Relaxed structures: ZrNb3Mo2N6

Biaxial strain was applied to ZrNb3Mo2N6 in the (0001) plane. Positive strain is tensile. The atoms and the rest of the lattice relaxed, so that the only stress is the imposed one.

ZrNb3Mo2N6 (P3m1), -1.2% biaxial strain in the (0001) plane, relaxed in PBE (VASP):
{"group": "P3m1", "cell": {"a": 2.901, "c": 17.555}, "sites": [["Mo", "1a", 0, 0, 0.0009], ["Mo", "1a", 0, 0, 0.1621], ["N", "1b", "1/3", "2/3", 0.2401], ["N", "1b", "1/3", "2/3", 0.5863], ["N", "1b", "1/3", "2/3", 0.9199], ["N", "1c", "2/3", "1/3", 0.08], ["N", "1c", "2/3", "1/3", 0.4205], ["N", "1c", "2/3", "1/3", 0.7531], ["Nb", "1a", 0, 0, 0.5011], ["Nb", "1a", 0, 0, 0.6689], ["Nb", "1a", 0, 0, 0.8364], ["Zr", "1a", 0, 0, 0.3307]]}

ZrNb3Mo2N6 (P3m1), +1.2% biaxial strain in the (0001) plane, relaxed in PBE (VASP):
{"group": "P3m1", "cell": {"a": 2.971, "c": 17.356}, "sites": [["Mo", "1a", 0, 0, 0.0015], ["Mo", "1a", 0, 0, 0.1619], ["N", "1b", "1/3", "2/3", 0.2406], ["N", "1b", "1/3", "2/3", 0.5859], ["N", "1b", "1/3", "2/3", 0.9198], ["N", "1c", "2/3", "1/3", 0.0801], ["N", "1c", "2/3", "1/3", 0.4201], ["N", "1c", "2/3", "1/3", 0.7531], ["Nb", "1a", 0, 0, 0.5008], ["Nb", "1a", 0, 0, 0.6689], ["Nb", "1a", 0, 0, 0.837], ["Zr", "1a", 0, 0, 0.3302]]}

ZrNb3Mo2N6 (P3m1), +2.4% biaxial strain in the (0001) plane, relaxed in PBE (VASP):
{"group": "P3m1", "cell": {"a": 3.007, "c": 17.257}, "sites": [["Mo", "1a", 0, 0, 0.0017], ["Mo", "1a", 0, 0, 0.1618], ["N", "1b", "1/3", "2/3", 0.241], ["N", "1b", "1/3", "2/3", 0.5857], ["N", "1b", "1/3", "2/3", 0.9198], ["N", "1c", "2/3", "1/3", 0.0802], ["N", "1c", "2/3", "1/3", 0.4198], ["N", "1c", "2/3", "1/3", 0.7531], ["Nb", "1a", 0, 0, 0.5007], ["Nb", "1a", 0, 0, 0.6689], ["Nb", "1a", 0, 0, 0.8372], ["Zr", "1a", 0, 0, 0.33]]}

ZrNb3Mo2N6 (P3m1), +2.4% biaxial strain in the (0001) plane, other dimensions held, relaxed in PBE (VASP):
{"group": "P3m1", "cell": {"a": 3.007, "c": 17.456}, "sites": [["Mo", "1a", 0, 0, 0.0017], ["Mo", "1a", 0, 0, 0.1618], ["N", "1b", "1/3", "2/3", 0.2405], ["N", "1b", "1/3", "2/3", 0.586], ["N", "1b", "1/3", "2/3", 0.9196], ["N", "1c", "2/3", "1/3", 0.0799], ["N", "1c", "2/3", "1/3", 0.4202], ["N", "1c", "2/3", "1/3", 0.7532], ["Nb", "1a", 0, 0, 0.5008], ["Nb", "1a", 0, 0, 0.669], ["Nb", "1a", 0, 0, 0.8372], ["Zr", "1a", 0, 0, 0.3301]]}
